Relaxed structures: Sc5AlN6

One point defect at a time was put into Sc5AlN6: N vacancy (site 3 of 4); Sc vacancy (site 2 of 3). The perfect cell has 24 atoms. Its lattice was held, and the atoms relaxed.

A neutral N vacancy (site 3 of 4) in Sc5AlN6 (P2/m), 24-atom cell, relaxed in r2SCAN (VASP):
23
Lattice="0 -6.2803 0 5.4497 -3.1402 0.012 0.017 3.1402 7.6894" pbc="T T T"
Al 2.728 -3.14 0.024
N 1.886 -4.708 1.195
N 1.886 -1.572 1.195
N 4.502 -3.14 1.251
Sc 0.924 0 2.531
Sc 3.622 -4.683 2.569
Sc 0.99 -3.14 2.592
Sc 3.622 -1.597 2.569
N 2.746 -6.28 3.841
N 0.012 -4.7 3.838
N 2.747 -3.14 3.839
N 0.012 -1.58 3.838
Sc 4.542 -6.28 5.129
Sc 1.836 -4.728 5.157
Sc 4.549 -3.14 5.178
Sc 1.836 -1.552 5.157
N 3.584 -4.697 6.527
N 0.959 -3.14 6.465
N 3.584 -1.583 6.527
N 0.949 0 6.463
Al 2.634 -3.14 7.617
Sc 0.023 -1.598 7.66
Sc 0.023 1.598 7.66

A neutral N vacancy (site 3 of 4) in Sc5AlN6 (P2/m), 24-atom cell, relaxed in PBEsol (Quantum ESPRESSO):
23
Lattice="0 -6.232 0 5.4055 -3.116 0.0147 0.0208 3.116 7.6269" pbc="T T T"
Al 2.705 -3.116 0.023
N 1.864 -4.669 1.198
N 4.476 -3.116 1.249
N 1.864 -1.563 1.198
Sc 0.916 0 2.512
Sc 3.595 -4.647 2.555
Sc 0.984 -3.116 2.572
Sc 3.595 -1.585 2.555
N 2.725 -6.232 3.811
N 0.013 -4.663 3.805
N 2.725 -3.116 3.806
N 0.013 -1.569 3.805
Sc 4.508 -6.232 5.09
Sc 1.823 -4.691 5.112
Sc 4.515 -3.116 5.139
Sc 1.823 -1.541 5.112
N 0.943 -3.116 6.406
N 0.937 0 6.404
N 3.566 -4.663 6.465
N 3.566 -1.569 6.465
Al 2.632 -3.116 7.568
Sc 0.029 -1.589 7.596
Sc 0.029 1.589 7.596

A neutral Sc vacancy (site 2 of 3) in Sc5AlN6 (P2/m), 24-atom cell, spin-polarized, relaxed in r2SCAN (VASP):
23
Lattice="0 -6.2803 0 5.4497 -3.1402 0.012 0.017 3.1402 7.6894" pbc="T T T"
Sc 0.031 -4.71 0.044
N 4.515 -6.269 1.239
N 1.87 -4.71 1.225
N 4.515 -3.152 1.239
N 1.861 -1.57 1.19
Sc 3.627 -1.57 2.495
Sc 3.617 -4.71 2.576
Sc 0.947 -3.161 2.61
Sc 0.947 0.021 2.61
N 2.787 -3.073 3.78
N 5.367 -1.57 3.797
N 2.787 -0.067 3.78
N 0.009 -1.57 3.865
Sc 4.537 -6.301 5.141
Sc 4.537 -3.12 5.141
Sc 1.842 -1.57 5.164
N 0.955 -3.066 6.519
N 3.598 -1.57 6.484
N 0.955 -0.074 6.519
N 3.578 -4.71 6.591
Al 2.693 -3.156 7.642
Al 2.693 0.016 7.642
Sc 0.072 1.57 7.643

A neutral Sc vacancy (site 2 of 3) in Sc5AlN6 (P2/m), 24-atom cell, spin-polarized, relaxed in PBEsol (Quantum ESPRESSO) (doubtful):
23
Lattice="0 -6.232 0 5.4055 -3.116 0.0147 0.0208 3.116 7.6269" pbc="T T T"
Sc 0.011 -4.674 0.035
N 1.854 -4.674 1.234
N 1.853 -1.558 1.173
N 4.5 -6.212 1.253
N 4.5 -3.136 1.253
Sc 3.603 -1.558 2.49
Sc 3.591 -4.674 2.56
Sc 0.939 -3.14 2.587
Sc 0.939 0.024 2.587
N 2.763 -3.042 3.743
N 2.763 -0.074 3.743
N 5.415 -4.674 3.849
N 5.326 -1.558 3.767
Sc 4.486 -6.231 5.125
Sc 4.486 -3.117 5.125
Sc 1.817 -1.558 5.119
N 3.571 -1.558 6.431
N 3.603 -4.674 6.52
N 0.932 -3.04 6.459
N 0.932 -0.076 6.459
Al 2.679 -3.154 7.559
Al 2.679 0.038 7.559
Sc 0.075 1.558 7.579
